BaVAsO6 (P312)

The starting structure is a calculated one from the Alexandria database (agm005094019).

The geometry is from HSE06 (our DFT code, 420 eV cutoff) under symmetry constraints. Single-point runs followed with SCAN (VASP). Values from r2SCAN (our DFT code) and the machine-learned potential SevenNet-0 follow a separate relaxation.

Computing times, on virtual CPUs of a shared AMD EPYC server
Method | k-points | One run
HSE06 (our DFT code) | 6×6×4 | 58 s on 2 CPUs
HSE06 (VASP) | 4×4×3 | not given
r2SCAN (our DFT code) | 6×6×4 | 25 s on 1 CPU
SCAN (VASP) | 6×6×4 | not given
HISS (our DFT code) | 4×4×3 | 58 s on 1 CPU
SevenNet-0 | n/a | under 1 s on 1 CPU
PBEsol+DMFT (w2dynamics) | 8×8×6 | not given
One run is the wall time to compute the 9-atom cell from scratch, at fixed geometry with those k-points, plus any analysis of its bands, orbitals and charges, which differs between methods. Semilocal runs correct the energies, forces and stresses of HSE06 (VASP) and HISS (our DFT code) for a coarse k-mesh, and a single run's time leaves them out. DMFT's k-points and times are for primitive cells, which can have fewer atoms, and one run covers its bands and all the iterations of its loop.

{"space_group": "P312 (No. 149)", "abc_angstrom": [4.964, 4.964, 5.744], "angles": [90, 90, 120], "sites": [["O", "6l", 0.6054, 0.0051, 0.3184], ["V", "1d", 0.3333, 0.6667, 0.5], ["As", "1f", 0.6667, 0.3333, 0.5], ["Ba", "1a", 0, 0, 0]]}

Ba has 6 O at 2.69 Å; V has 6 O at 1.86 Å; As has 6 O at 1.83 Å.

At 0 K, PBEsol in our DFT code finds it unstable, with imaginary vibration at the zone centre (down to 87i cm⁻¹).

Property | Method and value
Band gap (eV) | HSE06 gives 2.97, r2SCAN gives 1.77, SCAN gives 1.81
Formation energy (eV/atom) | HSE06 gives −2.176, r2SCAN gives −2.312
Volume per atom (Å³) | HSE06 gives 13.62, r2SCAN gives 13.74, SevenNet-0 gives 14.33
Bulk modulus (GPa) | SevenNet-0 gives 90
Harmonic-mean electron mass (m_e) | r2SCAN gives 1.108
Harmonic-mean hole mass (m_e) | r2SCAN gives 2.06
Shear modulus (GPa) | SevenNet-0 gives 34
Debye temperature from elasticity (K) | SevenNet-0 gives 372
Highest TO phonon at Γ (cm⁻¹) | SevenNet-0 gives 659

In HSE06 the gap is direct; the valence edge is mainly O p; the conduction edge is mainly V d. Dynamical mean-field theory (PBEsol+DMFT in w2dynamics; U = 5.8 eV and J = 0.64 eV on V d; a static U of 2 eV on As p and 8 eV on O p) describes the paramagnet at 600 K. Such results depend on U and J, and a gap is typically 0.6 eV off. The paramagnet is an insulator, whose states are 1% V d just below the gap and 80% just above. It has a gap of about 2.1 eV and no large unscreened d moment.